Computed properties of Sn2Pb2SeTe3 (Cmmm)

Sn2Pb2SeTe3 was derived from Sn2Ge2SeTe3 (Cmmm; itself made from GeTe by substitution) by replacing Ge by Pb.

Structure relaxed by r2SCAN in the program VASP. Also run on that structure: mBJ (VASP). Relaxed separately: PBEsol (VASP) and the machine-learned potential PET-OMAD-S.

Computing times, on virtual CPUs of a shared AMD EPYC server
Method | k-points | One run
r2SCAN (VASP) | 6×6×9 | not given
r2SCAN (GPAW) | 6×6×9 | 10 min on 8 CPUs
PBEsol (VASP) | 6×6×9 | not given
TASK (GPAW) | 6×6×9 | 6.4 min on 6 CPUs
mBJ (VASP) | 6×6×9 | not given
PET-OMAD-S | n/a | under 1 s on 1 CPU
One run is the wall time to compute the 8-atom cell from scratch, at fixed geometry with those k-points, plus any analysis of its bands, orbitals and charges, which differs between methods.

A machine-learned potential finds that this structure, once disturbed, distorts and gains at least 6 meV per atom. Spin-orbit coupling is left out of the properties listed below, though the crystal holds Pb and Te.

The crystal is orthorhombic, Cmmm (No. 65), with a = 9.017 Å, b = 12.723 Å, c = 4.514 Å. Its sites are Pb 4j (0, 0.2569, 1/2); Se 2c (0, 1/2, 1/2); Sn 4g (0.260, 0, 0); Te 4e (1/4, 1/4, 0), 2d (0, 0, 1/2). Sn has 2 Se at 3.13 and 4 Te at 3.18 to 3.25 Å.

Property | Method and value
Band gap (eV) | r2SCAN gives 0.00, mBJ gives 0.17, PBEsol gives 0.00
Formation energy (eV/atom) | r2SCAN gives −0.403, PBEsol gives −0.352, PET-OMAD-S gives −0.354
Volume per atom (Å³) | r2SCAN gives 32.36, PBEsol gives 31.10, PET-OMAD-S gives 31.12
Bulk modulus (GPa) | PET-OMAD-S gives 40

It has no band gap in r2SCAN.

At 0 K, PET-OMAD-S finds it unstable, with imaginary vibration at the zone centre (down to 54i cm⁻¹).